Computed properties of IrCuZn4 (P6/mmm)

This crystal was derived from CoCuZn4 (P6/mmm; itself made from Li2Pd by substitution) by replacing Co by Ir.

Method
We optimised the atoms and lattice with plane-wave PBE in VASP, keeping the symmetry. For comparison we relaxed it with the machine-learned potential SevenNet-l3i5.

Computing times, on virtual CPUs of a shared server
Method | k-points | One run
PBE (VASP) | 10×10×7 | 3.6 min on 1 CPU
SevenNet-l3i5 | n/a | under 1 s on 1 CPU
One run is the wall time to compute the 6-atom cell from scratch, at fixed geometry with those k-points, plus any analysis of its bands, orbitals and charges, which differs between methods.

A machine-learned potential finds that this structure, once disturbed, distorts and gains at least 42 meV per atom. The density of states is a broadened average over interpolated bands, and can be 20% or more from the value at the Fermi level itself.

Properties
Formation energy (eV/atom): PBE gives −0.102, SevenNet-l3i5 gives −0.138
Volume per atom (Å³): PBE gives 13.85, SevenNet-l3i5 gives 13.62
Bulk modulus (GPa): SevenNet-l3i5 gives 134
Density of states at E_F (states/eV per atom): PBE gives 0.35

It has no band gap in PBE.

Stability
At 0 K, SevenNet-l3i5 finds no imaginary vibration in a supercell of 48 atoms.

Structure
The crystal is hexagonal (P6/mmm). Its primitive cell in POSCAR format:
IrCuZn4
1.0
4.237 0 0
-2.1185 3.6694 0
0 0 5.3432
Ir Cu Zn
1 1 4
Direct
0 0 0
0 0 0.5
0.3333 0.6667 0.2455
0.6667 0.3333 0.2455
0.3333 0.6667 0.7545
0.6667 0.3333 0.7545